Relaxed structures: ScNbC2

Biaxial strain was applied to ScNbC2 in the (0001) plane. Positive strain is tensile. Indices refer to the conventional cell of the ordered crystal (R-3m). On the cubic axes of the simpler crystal in which Sc and Nb aren't told apart, (0001) is of the type {111}. The atoms and the rest of the lattice relaxed, so that the only stress is the imposed one.

ScNbC2 (R-3m), -0.5% biaxial strain in the (0001) plane, relaxed in PBE:
{"group": "R-3m", "cell": {"a": 3.186, "c": 15.963}, "sites": [["C", "6c", 0, 0, 0.2455], ["Nb", "3b", 0, 0, 0.5], ["Sc", "3a", 0, 0, 0]]}

ScNbC2 (R-3m), +0.5% biaxial strain in the (0001) plane, relaxed in PBE:
{"group": "R-3m", "cell": {"a": 3.218, "c": 15.87}, "sites": [["C", "6c", 0, 0, 0.2453], ["Nb", "3b", 0, 0, 0.5], ["Sc", "3a", 0, 0, 0]]}

ScNbC2 (R-3m), +1% biaxial strain in the (0001) plane, relaxed in PBE:
{"group": "R-3m", "cell": {"a": 3.234, "c": 15.824}, "sites": [["C", "6c", 0, 0, 0.2453], ["Nb", "3b", 0, 0, 0.5], ["Sc", "3a", 0, 0, 0]]}

ScNbC2 (R-3m), +1% biaxial strain in the (0001) plane, other dimensions held, relaxed in PBE:
{"group": "R-3m", "cell": {"a": 3.234, "c": 15.916}, "sites": [["C", "6c", 0, 0, 0.2452], ["Nb", "3b", 0, 0, 0.5], ["Sc", "3a", 0, 0, 0]]}
